Relaxed structures: LaRhGa5

One point defect at a time was put into LaRhGa5: La vacancy; La interstitial; B interstitial. The perfect cell has 28 atoms. Its lattice was held, and the atoms relaxed.

A neutral La vacancy in LaRhGa5 (P4/mmm), 28-atom cell, relaxed in r2SCAN:
{"group": "I4/mmm", "cell": {"a": 8.801, "c": 14.045}, "sites": [["Ga", "8h", 0.226, 0.226, 0], ["Ga", "16n", 0, 0.2345, 0.1478], ["Ga", "16n", 0, 0.2552, 0.3395], ["La", "2b", 0, 0, 0.5], ["La", "4c", 0, 0.5, 0], ["Rh", "4d", 0, 0.5, 0.25], ["Rh", "4e", 0, 0, 0.2558]]}

A neutral La vacancy in LaRhGa5 (P4/mmm), 28-atom cell, relaxed in PBEsol:
{"group": "I4/mmm", "cell": {"a": 8.725, "c": 13.939}, "sites": [["Ga", "8h", 0.2321, 0.2321, 0], ["Ga", "16n", 0, 0.2371, 0.1477], ["Ga", "16n", 0, 0.2539, 0.3422], ["La", "2b", 0, 0, 0.5], ["La", "4c", 0, 0.5, 0], ["Rh", "4d", 0, 0.5, 0.25], ["Rh", "4e", 0, 0, 0.2543]]}

A neutral La interstitial in LaRhGa5 (P4/mmm), 28-atom cell, relaxed in r2SCAN:
{"group": "I4mm", "cell": {"a": 8.801, "c": 14.045}, "sites": [["Ga", "2a", 0, 0, 0.2852], ["Ga", "2a", 0, 0, 0.7387], ["Ga", "4b", 0, 0.5, 0.2763], ["Ga", "8d", 0, 0.232, 0.5879], ["Ga", "8d", 0, 0.2452, 0.4044], ["Ga", "8d", 0, 0.2608, 0.9019], ["Ga", "8d", 0, 0.3486, 0.0883], ["La", "2a", 0, 0, 0.0624], ["La", "8c", 0.2462, 0.2462, 0.2459], ["Rh", "8c", 0.2482, 0.2482, 0.9964]]}

A neutral La interstitial in LaRhGa5 (P4/mmm), 28-atom cell, relaxed in PBEsol:
{"group": "I4mm", "cell": {"a": 8.725, "c": 13.939}, "sites": [["Ga", "2a", 0, 0, 0.2828], ["Ga", "2a", 0, 0, 0.7506], ["Ga", "4b", 0, 0.5, 0.2704], ["Ga", "8d", 0, 0.2289, 0.5905], ["Ga", "8d", 0, 0.2483, 0.4041], ["Ga", "8d", 0, 0.2617, 0.9], ["Ga", "8d", 0, 0.3457, 0.0886], ["La", "2a", 0, 0, 0.0603], ["La", "8c", 0.2458, 0.2458, 0.2456], ["Rh", "8c", 0.2478, 0.2478, 0.997]]}

A neutral B interstitial in LaRhGa5 (P4/mmm), 28-atom cell, relaxed in r2SCAN:
{"group": "I4mm", "cell": {"a": 8.801, "c": 14.045}, "sites": [["B", "2a", 0, 0, 0.6781], ["Ga", "2a", 0, 0, 0.2616], ["Ga", "2a", 0, 0, 0.8245], ["Ga", "4b", 0, 0.5, 0.2646], ["Ga", "8d", 0, 0.2251, 0.5968], ["Ga", "8d", 0, 0.2516, 0.1037], ["Ga", "8d", 0, 0.2563, 0.4134], ["Ga", "8d", 0, 0.2583, 0.9199], ["La", "8c", 0.2419, 0.2419, 0.7582], ["Rh", "8c", 0.2495, 0.2495, 0.5096]]}

A neutral B interstitial in LaRhGa5 (P4/mmm), 28-atom cell, relaxed in PBEsol:
{"group": "I4mm", "cell": {"a": 8.725, "c": 13.939}, "sites": [["B", "2a", 0, 0, 0.6789], ["Ga", "2a", 0, 0, 0.2625], ["Ga", "2a", 0, 0, 0.826], ["Ga", "4b", 0, 0.5, 0.2589], ["Ga", "8d", 0, 0.2275, 0.5985], ["Ga", "8d", 0, 0.2515, 0.1053], ["Ga", "8d", 0, 0.2547, 0.4124], ["Ga", "8d", 0, 0.2618, 0.9192], ["La", "8c", 0.2412, 0.2412, 0.7585], ["Rh", "8c", 0.2496, 0.2496, 0.5099]]}
